Relaxed structures: CaZrF6

In CaZrF6, every F atom was replaced by H or Cl. Each began in the structure of CaZrF6, and the atoms and the lattice relaxed within its symmetry.

CaZrF6 (Fm-3m), relaxed in rev-vdW-DF2 (VASP):
{"group": "Fm-3m", "cell": {"a": 8.565}, "sites": [["Ca", "4a", 0, 0, 0], ["F", "24e", 0, 0, 0.2637], ["Zr", "4b", 0, 0, 0.5]]}

CaZrH6 (Fm-3m), unstable to distortion according to a learned potential, relaxed in PBEsol (our DFT code):
{"group": "Fm-3m", "cell": {"a": 8.267}, "sites": [["Ca", "4a", 0, 0, 0], ["H", "24e", 0, 0, 0.2635], ["Zr", "4b", 0, 0, 0.5]]}

CaZrH6 (Fm-3m), unstable to distortion according to a learned potential, relaxed in r2SCAN (our DFT code):
{"group": "Fm-3m", "cell": {"a": 8.309}, "sites": [["Ca", "4a", 0, 0, 0], ["H", "24e", 0, 0, 0.2645], ["Zr", "4b", 0, 0, 0.5]]}

CaZrCl6 (Fm-3m), unstable to distortion according to a learned potential, relaxed in PBEsol (our DFT code):
{"group": "Fm-3m", "cell": {"a": 10.311}, "sites": [["Ca", "4a", 0, 0, 0], ["Cl", "24e", 0, 0, 0.2623], ["Zr", "4b", 0, 0, 0.5]]}

CaZrCl6 (Fm-3m), unstable to distortion according to a learned potential, relaxed in r2SCAN (our DFT code):
{"group": "Fm-3m", "cell": {"a": 10.395}, "sites": [["Ca", "4a", 0, 0, 0], ["Cl", "24e", 0, 0, 0.2626], ["Zr", "4b", 0, 0, 0.5]]}

CaZrCl6 (Fm-3m), unstable to distortion according to a learned potential, relaxed in rev-vdW-DF2 (VASP):
{"group": "Fm-3m", "cell": {"a": 10.363}, "sites": [["Ca", "4a", 0, 0, 0], ["Cl", "24e", 0, 0, 0.2621], ["Zr", "4b", 0, 0, 0.5]]}
